Relaxed structures: LiNbO3

Biaxial strain was applied to LiNbO3 in the (11-20) plane. Positive strain is tensile. The atoms and the rest of the lattice relaxed, so that the only stress is the imposed one.

LiNbO3 (R-3), -2% biaxial strain in the (11-20) plane, relaxed in HSE06 (our DFT code):
{"group": "P-1", "cell": {"a": 5.133, "b": 5.14, "c": 5.517, "alpha": 62.4, "beta": 63.11, "gamma": 61.62}, "sites": [["Li", "2i", 0.1413, 0.1437, 0.5725], ["Nb", "2i", 0.3521, 0.3555, 0.9323], ["O", "2i", 0.0621, 0.7174, 0.7654], ["O", "2i", 0.2892, 0.5377, 0.2355], ["O", "2i", 0.4514, 0.0612, 0.7682]]}

LiNbO3 (R-3), -2% biaxial strain in the (11-20) plane, relaxed in PBEsol (our DFT code):
{"group": "P-1", "cell": {"a": 5.131, "b": 5.136, "c": 5.486, "alpha": 62.37, "beta": 62.83, "gamma": 61.63}, "sites": [["Li", "2i", 0.1414, 0.1441, 0.5719], ["Nb", "2i", 0.3525, 0.3554, 0.9316], ["O", "2i", 0.0624, 0.7203, 0.7628], ["O", "2i", 0.2846, 0.5388, 0.2384], ["O", "2i", 0.4534, 0.0591, 0.765]]}

LiNbO3 (R-3), -2% biaxial strain in the (11-20) plane, relaxed in r2SCAN (our DFT code):
{"group": "P-1", "cell": {"a": 5.144, "b": 5.15, "c": 5.501, "alpha": 62.33, "beta": 62.87, "gamma": 61.62}, "sites": [["Li", "2i", 0.1411, 0.1443, 0.5716], ["Nb", "2i", 0.353, 0.3562, 0.9297], ["O", "2i", 0.0625, 0.7202, 0.7631], ["O", "2i", 0.285, 0.5395, 0.2379], ["O", "2i", 0.452, 0.0602, 0.7655]]}

LiNbO3 (R-3), -2% biaxial strain in the (11-20) plane, relaxed in optB88-vdW (CP2K):
{"group": "P-1", "cell": {"a": 5.187, "b": 5.192, "c": 5.528, "alpha": 62.29, "beta": 62.72, "gamma": 61.61}, "sites": [["Li", "2i", 0.1381, 0.1432, 0.5771], ["Nb", "2i", 0.3538, 0.3568, 0.9275], ["O", "2i", 0.0626, 0.7215, 0.7613], ["O", "2i", 0.2822, 0.5411, 0.2392], ["O", "2i", 0.453, 0.0598, 0.7633]]}

LiNbO3 (R-3), -1% biaxial strain in the (11-20) plane, relaxed in HSE06 (our DFT code):
{"group": "P-1", "cell": {"a": 5.164, "b": 5.169, "c": 5.573, "alpha": 62.42, "beta": 62.83, "gamma": 60.8}, "sites": [["Li", "2i", 0.1421, 0.1434, 0.572], ["Nb", "2i", 0.3537, 0.3554, 0.9332], ["O", "2i", 0.0618, 0.7149, 0.7673], ["O", "2i", 0.2887, 0.5404, 0.2331], ["O", "2i", 0.4537, 0.0619, 0.7687]]}

LiNbO3 (R-3), -1% biaxial strain in the (11-20) plane, relaxed in PBEsol (our DFT code):
{"group": "P-1", "cell": {"a": 5.163, "b": 5.166, "c": 5.542, "alpha": 62.35, "beta": 62.6, "gamma": 60.8}, "sites": [["Li", "2i", 0.1425, 0.1436, 0.5712], ["Nb", "2i", 0.354, 0.3555, 0.9325], ["O", "2i", 0.0616, 0.7181, 0.7645], ["O", "2i", 0.2845, 0.5409, 0.236], ["O", "2i", 0.4549, 0.0603, 0.7656]]}

LiNbO3 (R-3), -1% biaxial strain in the (11-20) plane, relaxed in r2SCAN (our DFT code):
{"group": "P-1", "cell": {"a": 5.176, "b": 5.18, "c": 5.557, "alpha": 62.33, "beta": 62.62, "gamma": 60.8}, "sites": [["Li", "2i", 0.1423, 0.1438, 0.571], ["Nb", "2i", 0.3546, 0.3562, 0.9305], ["O", "2i", 0.062, 0.718, 0.7649], ["O", "2i", 0.2848, 0.5417, 0.2356], ["O", "2i", 0.4539, 0.0611, 0.7661]]}

LiNbO3 (R-3), -1% biaxial strain in the (11-20) plane, relaxed in optB88-vdW (CP2K):
{"group": "P-1", "cell": {"a": 5.219, "b": 5.222, "c": 5.584, "alpha": 62.26, "beta": 62.49, "gamma": 60.8}, "sites": [["Li", "2i", 0.1398, 0.1422, 0.5766], ["Nb", "2i", 0.3554, 0.3569, 0.9284], ["O", "2i", 0.0621, 0.7195, 0.7631], ["O", "2i", 0.2825, 0.5424, 0.2372], ["O", "2i", 0.4543, 0.0609, 0.7641]]}

LiNbO3 (R-3), +1% biaxial strain in the (11-20) plane, relaxed in HSE06 (our DFT code):
{"group": "P-1", "cell": {"a": 5.167, "b": 5.225, "c": 5.647, "alpha": 90.68, "beta": 116.73, "gamma": 119.53}, "sites": [["Li", "2i", 0.2854, 0.1437, 0.4286], ["Nb", "2i", 0.2919, 0.6471, 0.935], ["O", "2i", 0.1659, 0.4568, 0.2285], ["O", "2i", 0.2303, 0.2916, 0.7698], ["O", "2i", 0.485, 0.9381, 0.7716]]}

LiNbO3 (R-3), +1% biaxial strain in the (11-20) plane, relaxed in PBEsol (our DFT code):
{"group": "P-1", "cell": {"a": 5.165, "b": 5.224, "c": 5.623, "alpha": 90.57, "beta": 117.04, "gamma": 119.57}, "sites": [["Li", "2i", 0.2867, 0.1441, 0.4304], ["Nb", "2i", 0.2914, 0.6468, 0.9344], ["O", "2i", 0.1708, 0.4578, 0.2317], ["O", "2i", 0.2264, 0.2879, 0.767], ["O", "2i", 0.4847, 0.9391, 0.7686]]}

LiNbO3 (R-3), +1% biaxial strain in the (11-20) plane, relaxed in r2SCAN (our DFT code):
{"group": "P-1", "cell": {"a": 5.179, "b": 5.238, "c": 5.637, "alpha": 90.59, "beta": 117.01, "gamma": 119.56}, "sites": [["Li", "2i", 0.2864, 0.1439, 0.4302], ["Nb", "2i", 0.2901, 0.6462, 0.9323], ["O", "2i", 0.1694, 0.4566, 0.2313], ["O", "2i", 0.2262, 0.288, 0.7674], ["O", "2i", 0.485, 0.9384, 0.7689]]}

LiNbO3 (R-3), +1% biaxial strain in the (11-20) plane, relaxed in optB88-vdW (CP2K):
{"group": "P-1", "cell": {"a": 5.221, "b": 5.283, "c": 5.669, "alpha": 90.53, "beta": 117.21, "gamma": 119.58}, "sites": [["Li", "2i", 0.282, 0.1416, 0.4241], ["Nb", "2i", 0.2886, 0.6454, 0.9301], ["O", "2i", 0.1717, 0.4565, 0.2331], ["O", "2i", 0.2235, 0.286, 0.7657], ["O", "2i", 0.4848, 0.9386, 0.7673]]}

LiNbO3 (R-3), +2% biaxial strain in the (11-20) plane, relaxed in HSE06 (our DFT code):
{"group": "P-1", "cell": {"a": 5.138, "b": 5.25, "c": 5.657, "alpha": 91.47, "beta": 115.8, "gamma": 119.0}, "sites": [["Li", "2i", 0.2851, 0.1458, 0.4288], ["Nb", "2i", 0.2947, 0.6495, 0.9361], ["O", "2i", 0.1616, 0.4563, 0.2259], ["O", "2i", 0.2361, 0.2957, 0.7701], ["O", "2i", 0.4893, 0.9379, 0.7739]]}

LiNbO3 (R-3), +2% biaxial strain in the (11-20) plane, relaxed in PBEsol (our DFT code):
{"group": "P-1", "cell": {"a": 5.135, "b": 5.253, "c": 5.645, "alpha": 91.18, "beta": 116.37, "gamma": 119.11}, "sites": [["Li", "2i", 0.2876, 0.146, 0.4313], ["Nb", "2i", 0.294, 0.6491, 0.9354], ["O", "2i", 0.1685, 0.4584, 0.2297], ["O", "2i", 0.2304, 0.2916, 0.7677], ["O", "2i", 0.4877, 0.9392, 0.7709]]}

LiNbO3 (R-3), +2% biaxial strain in the (11-20) plane, relaxed in r2SCAN (our DFT code):
{"group": "P-1", "cell": {"a": 5.15, "b": 5.266, "c": 5.657, "alpha": 91.23, "beta": 116.31, "gamma": 119.1}, "sites": [["Li", "2i", 0.2868, 0.1455, 0.4309], ["Nb", "2i", 0.2927, 0.6485, 0.9333], ["O", "2i", 0.1667, 0.4568, 0.2291], ["O", "2i", 0.2304, 0.2918, 0.768], ["O", "2i", 0.4879, 0.9385, 0.7711]]}

LiNbO3 (R-3), +2% biaxial strain in the (11-20) plane, relaxed in optB88-vdW (CP2K):
{"group": "P-1", "cell": {"a": 5.193, "b": 5.313, "c": 5.696, "alpha": 91.07, "beta": 116.63, "gamma": 119.16}, "sites": [["Li", "2i", 0.2812, 0.1421, 0.4242], ["Nb", "2i", 0.2911, 0.6476, 0.9311], ["O", "2i", 0.1695, 0.4567, 0.2307], ["O", "2i", 0.2268, 0.2894, 0.7666], ["O", "2i", 0.4874, 0.9388, 0.7696]]}

LiNbO3 (R-3), +2% biaxial strain in the (11-20) plane, other dimensions held, relaxed in HSE06 (our DFT code):
{"group": "P-1", "cell": {"a": 5.198, "b": 5.276, "c": 5.718, "alpha": 62.82, "beta": 62.97, "gamma": 60.49}, "sites": [["Li", "2i", 0.1391, 0.1464, 0.5709], ["Nb", "2i", 0.3568, 0.3523, 0.9363], ["O", "2i", 0.0613, 0.4601, 0.7727], ["O", "2i", 0.2917, 0.9375, 0.2257], ["O", "2i", 0.4606, 0.7037, 0.7719]]}

LiNbO3 (R-3), +2% biaxial strain in the (11-20) plane, other dimensions held, relaxed in PBEsol (our DFT code):
{"group": "P-1", "cell": {"a": 5.195, "b": 5.273, "c": 5.686, "alpha": 62.67, "beta": 62.82, "gamma": 60.49}, "sites": [["Li", "2i", 0.1412, 0.1459, 0.5691], ["Nb", "2i", 0.357, 0.3524, 0.9358], ["O", "2i", 0.0603, 0.4605, 0.7698], ["O", "2i", 0.2885, 0.9386, 0.2288], ["O", "2i", 0.4606, 0.7072, 0.7689]]}

LiNbO3 (R-3), +2% biaxial strain in the (11-20) plane, other dimensions held, relaxed in r2SCAN (our DFT code):
{"group": "P-1", "cell": {"a": 5.209, "b": 5.287, "c": 5.701, "alpha": 62.67, "beta": 62.82, "gamma": 60.49}, "sites": [["Li", "2i", 0.1411, 0.1457, 0.5695], ["Nb", "2i", 0.3577, 0.3531, 0.9337], ["O", "2i", 0.0611, 0.4593, 0.7702], ["O", "2i", 0.2886, 0.9378, 0.2285], ["O", "2i", 0.4597, 0.7072, 0.7693]]}

LiNbO3 (R-3), +2% biaxial strain in the (11-20) plane, other dimensions held, relaxed in optB88-vdW (CP2K):
{"group": "P-1", "cell": {"a": 5.252, "b": 5.331, "c": 5.729, "alpha": 62.57, "beta": 62.72, "gamma": 60.49}, "sites": [["Li", "2i", 0.1405, 0.1418, 0.5772], ["Nb", "2i", 0.3584, 0.3537, 0.9315], ["O", "2i", 0.0611, 0.4579, 0.7692], ["O", "2i", 0.2868, 0.9382, 0.2301], ["O", "2i", 0.4587, 0.7096, 0.7678]]}
